Relaxed structures: LuScTi4Co6

Hydrostatic pressure was applied to LuScTi4Co6. The atoms and the lattice relaxed at each pressure.

LuScTi4Co6 (I4/mmm), at 2.5 GPa, spin-polarized, relaxed in r2SCAN:
{"group": "I4/mmm", "cell": {"a": 4.278, "c": 18.509}, "sites": [["Co", "4d", 0, 0.5, 0.25], ["Co", "8g", 0, 0.5, 0.0972], ["Lu", "2a", 0, 0, 0], ["Sc", "2b", 0, 0, 0.5], ["Ti", "4e", 0, 0, 0.17], ["Ti", "4e", 0, 0, 0.331]]}

LuScTi4Co6 (I4/mmm), at 2.5 GPa, spin-polarized, relaxed in PBEsol:
{"group": "I4/mmm", "cell": {"a": 4.148, "c": 18.705}, "sites": [["Co", "4d", 0, 0.5, 0.25], ["Co", "8g", 0, 0.5, 0.1005], ["Lu", "2a", 0, 0, 0], ["Sc", "2b", 0, 0, 0.5], ["Ti", "4e", 0, 0, 0.1706], ["Ti", "4e", 0, 0, 0.3301]]}

LuScTi4Co6 (I4/mmm), at 5 GPa, spin-polarized, relaxed in r2SCAN:
{"group": "I4/mmm", "cell": {"a": 4.254, "c": 18.415}, "sites": [["Co", "4d", 0, 0.5, 0.25], ["Co", "8g", 0, 0.5, 0.097], ["Lu", "2a", 0, 0, 0], ["Sc", "2b", 0, 0, 0.5], ["Ti", "4e", 0, 0, 0.1699], ["Ti", "4e", 0, 0, 0.3311]]}

LuScTi4Co6 (I4/mmm), at 5 GPa, spin-polarized, relaxed in PBEsol:
{"group": "I4/mmm", "cell": {"a": 4.129, "c": 18.611}, "sites": [["Co", "4d", 0, 0.5, 0.25], ["Co", "8g", 0, 0.5, 0.1001], ["Lu", "2a", 0, 0, 0], ["Sc", "2b", 0, 0, 0.5], ["Ti", "4e", 0, 0, 0.1705], ["Ti", "4e", 0, 0, 0.3302]]}

LuScTi4Co6 (I4/mmm), at 7.5 GPa, spin-polarized, relaxed in r2SCAN:
{"group": "I4/mmm", "cell": {"a": 4.231, "c": 18.325}, "sites": [["Co", "4d", 0, 0.5, 0.25], ["Co", "8g", 0, 0.5, 0.0968], ["Lu", "2a", 0, 0, 0], ["Sc", "2b", 0, 0, 0.5], ["Ti", "4e", 0, 0, 0.1699], ["Ti", "4e", 0, 0, 0.3311]]}

LuScTi4Co6 (I4/mmm), at 7.5 GPa, spin-polarized, relaxed in PBEsol:
{"group": "I4/mmm", "cell": {"a": 4.11, "c": 18.522}, "sites": [["Co", "4d", 0, 0.5, 0.25], ["Co", "8g", 0, 0.5, 0.0996], ["Lu", "2a", 0, 0, 0], ["Sc", "2b", 0, 0, 0.5], ["Ti", "4e", 0, 0, 0.1705], ["Ti", "4e", 0, 0, 0.3302]]}
